Relaxed structures: Sr6Zn5Al

The amount of Ba in Sr6Zn5Al was varied, by putting it in place of one Sr atom (8-fold site) in cells of 24 and 12 atoms. In each cell the atoms and the lattice relaxed.

Sr6Zn5Al (Cmmm), relaxed in PBEsol (our DFT code):
{"group": "Cmmm", "cell": {"a": 5.388, "b": 16.167, "c": 7.794}, "sites": [["Al", "2c", 0, 0.5, 0.5], ["Sr", "4k", 0, 0, 0.2443], ["Sr", "8n", 0, 0.332, 0.2489], ["Zn", "2b", 0, 0.5, 0], ["Zn", "4i", 0, 0.167, 0], ["Zn", "4j", 0, 0.1588, 0.5]]}

Sr6Zn5Al (Cmmm), relaxed in BEEF-vdW (VASP):
{"group": "Cmmm", "cell": {"a": 5.549, "b": 16.632, "c": 8.023}, "sites": [["Al", "2c", 0, 0.5, 0.5], ["Sr", "4k", 0, 0, 0.2482], ["Sr", "8n", 0, 0.3334, 0.2495], ["Zn", "2b", 0, 0.5, 0], ["Zn", "4i", 0, 0.1669, 0], ["Zn", "4j", 0, 0.1612, 0.5]]}

Sr6Zn5Al (Cmmm), relaxed in HSE06 (our DFT code):
{"group": "Cmmm", "cell": {"a": 5.532, "b": 16.618, "c": 8.012}, "sites": [["Al", "2c", 0, 0.5, 0.5], ["Sr", "4k", 0, 0, 0.2467], ["Sr", "8n", 0, 0.3332, 0.249], ["Zn", "2b", 0, 0.5, 0], ["Zn", "4i", 0, 0.1681, 0], ["Zn", "4j", 0, 0.159, 0.5]]}

Sr6Zn5Al (Cmmm), relaxed in optB88-vdW (SIESTA):
{"group": "Cmmm", "cell": {"a": 5.423, "b": 16.284, "c": 7.831}, "sites": [["Al", "2c", 0, 0.5, 0.5], ["Sr", "4k", 0, 0, 0.2447], ["Sr", "8n", 0, 0.332, 0.2487], ["Zn", "2b", 0, 0.5, 0], ["Zn", "4i", 0, 0.1674, 0], ["Zn", "4j", 0, 0.1617, 0.5]]}

Ba substituting for Sr (8-fold site) in Sr6Zn5Al (Cmmm), 8.33% Ba, relaxed in PBEsol (our DFT code):
24
Lattice="2.71 -8.1423 0 -5.4313 -0.0038 7.7553 -5.4313 -0.0038 -7.7553" pbc="T T T"
Ba -5.431 -0.004 -5.846
Zn -2.74 -5.461 -3.851
Zn -5.413 -2.689 -3.851
Sr -5.437 -5.418 -1.916
Sr -0.006 -5.408 -1.95
Sr -8.147 -2.742 -1.95
Sr -2.716 -2.732 -1.916
Sr -5.431 -0.004 -1.94
Zn -8.157 -5.37 -0.019
Zn -2.715 -5.431 -0.008
Zn 0.005 -2.78 -0.019
Zn -5.437 -2.719 -0.008
Zn -8.09 -0.005 -0.042
Zn -2.772 -0.002 -0.042
Sr -5.426 -5.406 1.936
Sr -0.016 -5.415 1.93
Sr -8.137 -2.735 1.93
Sr -2.727 -2.744 1.936
Sr -5.431 -0.004 1.889
Al -0.078 -8.141 3.909
Zn -2.712 -5.575 3.885
Zn -5.44 -2.574 3.885
Al -8.075 -0.009 3.909
Sr -5.431 -0.004 5.902

Ba substituting for Sr (8-fold site) in Sr6Zn5Al (Cmmm), 8.33% Ba, relaxed in BEEF-vdW (VASP):
24
Lattice="2.79 -8.3859 0 -5.5976 -0.0059 7.9794 -5.5976 -0.0059 -7.9794" pbc="T T T"
Ba -5.598 -0.006 -5.997
Zn -2.815 -5.608 -3.956
Zn -5.59 -2.789 -3.956
Sr -5.604 -5.609 -1.982
Sr -0.005 -5.597 -2.009
Sr -8.401 -2.8 -2.009
Sr -2.801 -2.789 -1.982
Sr -5.598 -0.006 -2.011
Zn -2.787 -5.593 -0.009
Zn -8.398 -5.538 -0.024
Zn -0.008 -2.86 -0.024
Zn -5.619 -2.804 -0.009
Zn -8.342 -0.009 -0.033
Zn -2.853 -0.002 -0.033
Sr -5.59 -5.592 1.995
Sr -0.019 -5.593 1.998
Sr -8.387 -2.805 1.998
Sr -2.815 -2.805 1.995
Sr -5.598 -0.006 1.985
Al -5.549 -8.392 4.019
Zn -2.811 -5.695 3.992
Zn -5.594 -2.702 3.992
Al -2.857 -0.006 4.019
Sr -5.598 -0.006 6.021

Ba substituting for Sr (8-fold site) in Sr6Zn5Al (Cmmm), 8.33% Ba, relaxed in r2SCAN (our DFT code):
24
Lattice="2.7671 -8.2725 0 -5.515 0.0064 7.9019 -5.515 0.0064 -7.9019" pbc="T T T"
Ba -5.515 0.006 -5.953
Zn -2.784 -5.527 -3.921
Zn -5.479 -2.733 -3.921
Sr 0.004 -5.495 -1.988
Sr -8.267 -2.764 -1.988
Sr -5.515 0.006 -1.982
Sr -5.512 -5.494 -1.944
Sr -2.751 -2.766 -1.944
Zn -8.208 0.01 -0.06
Zn -2.822 0.003 -0.06
Zn -2.742 -5.503 -0.01
Zn -8.271 -5.421 -0.019
Zn -5.52 -2.757 -0.01
Zn 0.008 -2.839 -0.019
Sr -5.515 0.006 1.919
Sr -5.497 -5.484 1.972
Sr -0.01 -5.501 1.963
Sr -8.253 -2.759 1.963
Sr -2.766 -2.776 1.972
Al -0.081 -8.261 3.994
Zn -2.742 -5.676 3.961
Zn -5.521 -2.583 3.961
Al -8.182 0.002 3.994
Sr -5.515 0.006 6.023

Ba substituting for Sr (8-fold site) in Sr6Zn5Al (Cmmm), 8.33% Ba, relaxed in HSE06 (our DFT code):
24
Lattice="2.7892 -8.3662 0 -5.5817 -0.001 7.9859 -5.5817 -0.001 -7.9859" pbc="T T T"
Ba -5.582 -0.001 -6.003
Zn -2.813 -5.597 -3.964
Zn -5.561 -2.771 -3.964
Sr -5.584 -5.585 -1.976
Sr -0.001 -5.578 -2.012
Sr -8.373 -2.79 -2.012
Sr -2.79 -2.783 -1.976
Sr -5.582 -0.001 -2.011
Zn -2.781 -5.563 -0.007
Zn -8.374 -5.5 -0.018
Zn 0 -2.868 -0.018
Zn -5.593 -2.805 -0.007
Zn -8.316 -0.002 -0.046
Zn -2.848 0 -0.046
Sr -5.569 -5.571 1.997
Sr -0.016 -5.578 1.993
Sr -8.358 -2.79 1.993
Sr -2.805 -2.797 1.997
Sr -5.582 -0.001 1.971
Zn -2.785 -5.712 3.998
Zn -5.59 -2.656 3.998
Al -8.302 -0.002 4.027
Al -2.862 0 4.027
Sr -5.582 -0.001 6.046

Ba substituting for Sr (8-fold site) in Sr6Zn5Al (Cmmm), 8.33% Ba, relaxed in optB88-vdW (SIESTA):
24
Lattice="2.7221 -8.1954 0 -5.4639 -0.0066 7.8054 -5.4639 -0.0066 -7.8054" pbc="T T T"
Ba -5.464 -0.007 -5.885
Zn -2.752 -5.477 -3.888
Zn -5.454 -2.731 -3.888
Sr -0.005 -5.448 -1.96
Sr -8.201 -2.761 -1.96
Sr -5.47 -5.457 -1.928
Sr -2.736 -2.751 -1.928
Sr -5.464 -0.007 -1.943
Zn -5.426 -8.193 -0.04
Zn -8.193 -5.412 -0.011
Zn -2.736 -5.449 0.001
Zn -5.469 -2.76 0.001
Zn -0.013 -2.797 -0.011
Zn -2.779 -0.016 -0.04
Sr -0.02 -5.45 1.936
Sr -8.186 -2.759 1.936
Sr -5.464 -0.007 1.905
Sr -5.455 -5.447 1.952
Sr -2.751 -2.762 1.952
Al -0.073 -8.192 3.936
Zn -2.726 -5.566 3.904
Zn -5.48 -2.643 3.904
Al -8.133 -0.017 3.936
Sr -5.464 -0.007 5.927

Ba substituting for Sr (8-fold site) in Sr6Zn5Al (Cmmm), 16.7% Ba, relaxed in PBEsol (our DFT code):
12
Lattice="5.4365 0 0 0 0 7.839 -2.7182 -8.1445 0" pbc="T T T"
Ba 0 0 1.91
Sr 0 -5.416 1.954
Sr 2.718 -2.728 1.954
Zn 2.718 -5.512 3.954
Zn 0 -2.632 3.954
Al 2.718 0 4.007
Sr 0 -5.415 5.886
Sr 2.718 -2.73 5.886
Sr 0 0 5.936
Zn 2.718 0 7.719
Zn 2.718 -5.373 7.816
Zn 0 -2.772 7.816

Ba substituting for Sr (8-fold site) in Sr6Zn5Al (Cmmm), 16.7% Ba, relaxed in BEEF-vdW (VASP):
12
Lattice="5.6069 0 0 0 0 8.0679 -2.8035 -8.395 0" pbc="T T T"
Sr 0 -5.6 2.019
Sr 2.803 -2.795 2.019
Ba 0 0 1.995
Zn 2.803 -5.634 4.059
Zn 0 -2.761 4.059
Al 2.803 0 4.117
Sr 0 -5.611 6.054
Sr 2.803 -2.784 6.054
Sr 0 0 6.07
Zn 2.803 0 7.964
Zn 2.803 -5.541 8.051
Zn 0 -2.854 8.051

Ba substituting for Sr (8-fold site) in Sr6Zn5Al (Cmmm), 16.7% Ba, relaxed in r2SCAN (our DFT code):
12
Lattice="5.5433 0 0 0 0 7.9439 -2.7716 -8.2991 0" pbc="T T T"
Ba 0 0 1.939
Sr 0 -5.526 1.98
Sr 2.772 -2.773 1.98
Zn 2.772 -5.612 4.012
Zn 0 -2.687 4.012
Al 2.772 0 4.097
Sr 0 -5.521 5.968
Sr 2.772 -2.778 5.968
Sr 0 0 6.012
Zn 2.772 0 7.77
Zn 2.772 -5.46 7.921
Zn 0 -2.839 7.921

Ba substituting for Sr (8-fold site) in Sr6Zn5Al (Cmmm), 16.7% Ba, relaxed in HSE06 (our DFT code):
12
Lattice="5.5975 0 0 0 0 8.0556 -2.7988 -8.3754 0" pbc="T T T"
Sr 0 -5.59 2.011
Sr 2.799 -2.785 2.011
Ba 0 0 1.982
Zn 2.799 -5.66 4.059
Zn 0 -2.715 4.059
Al 2.799 0 4.148
Sr 0 -5.59 6.048
Sr 2.799 -2.785 6.048
Sr 0 0 6.076
Zn 2.799 0 7.897
Zn 2.799 -5.511 8.039
Zn 0 -2.865 8.039

Ba substituting for Sr (8-fold site) in Sr6Zn5Al (Cmmm), 16.7% Ba, relaxed in optB88-vdW (SIESTA):
12
Lattice="5.4698 0 0 0 0 7.8848 -2.7349 -8.1969 0" pbc="T T T"
Ba 0 0 1.929
Sr 0 -5.444 1.963
Sr 2.735 -2.753 1.963
Zn 2.735 -5.497 3.967
Zn 0 -2.7 3.967
Al 2.735 0 4.018
Sr 0 -5.456 5.922
Sr 2.735 -2.741 5.922
Sr 0 0 5.965
Zn 2.735 0 7.797
Zn 2.735 -5.404 7.861
Zn 0 -2.793 7.861
